Relaxed structures: YAlCO

In YAlCO, every Al atom was replaced by Ga or In. Each began in the structure of YAlCO, and the atoms and the lattice relaxed within its symmetry.

YAlCO (R-3m), relaxed in PBEsol (Quantum ESPRESSO):
{"group": "R-3m", "cell": {"a": 3.444, "c": 30.79}, "sites": [["Al", "6c", 0, 0, 0.2401], ["C", "6c", 0, 0, 0.1153], ["O", "6c", 0, 0, 0.2994], ["Y", "3a", 0, 0, 0], ["Y", "3b", 0, 0, 0.5]]}

YAlCO (R-3m), relaxed in SOGGA (VASP):
{"group": "R-3m", "cell": {"a": 3.44, "c": 30.705}, "sites": [["Al", "6c", 0, 0, 0.2402], ["C", "6c", 0, 0, 0.1154], ["O", "6c", 0, 0, 0.2994], ["Y", "3a", 0, 0, 0], ["Y", "3b", 0, 0, 0.5]]}

YGaCO (R-3m), relaxed in SOGGA (VASP):
{"group": "R-3m", "cell": {"a": 3.452, "c": 31.024}, "sites": [["C", "6c", 0, 0, 0.1171], ["Ga", "6c", 0, 0, 0.2378], ["O", "6c", 0, 0, 0.2998], ["Y", "3a", 0, 0, 0], ["Y", "3b", 0, 0, 0.5]]}

YInCO (R-3m), relaxed in SOGGA (VASP):
{"group": "R-3m", "cell": {"a": 3.58, "c": 33.025}, "sites": [["C", "6c", 0, 0, 0.1224], ["In", "6c", 0, 0, 0.238], ["O", "6c", 0, 0, 0.3031], ["Y", "3a", 0, 0, 0], ["Y", "3b", 0, 0, 0.5]]}

YGaCO (R-3m), held on the lattice of YAlCO, relaxed in PBEsol (Quantum ESPRESSO):
{"group": "R-3m", "cell": {"a": 3.444, "c": 30.79}, "sites": [["C", "6c", 0, 0, 0.1171], ["Ga", "6c", 0, 0, 0.2378], ["O", "6c", 0, 0, 0.2999], ["Y", "3a", 0, 0, 0], ["Y", "3b", 0, 0, 0.5]]}

YGaCO (R-3m), held on the lattice of YAlCO, relaxed in SOGGA (VASP):
{"group": "R-3m", "cell": {"a": 3.44, "c": 30.706}, "sites": [["C", "6c", 0, 0, 0.117], ["Ga", "6c", 0, 0, 0.2378], ["O", "6c", 0, 0, 0.2999], ["Y", "3a", 0, 0, 0], ["Y", "3b", 0, 0, 0.5]]}
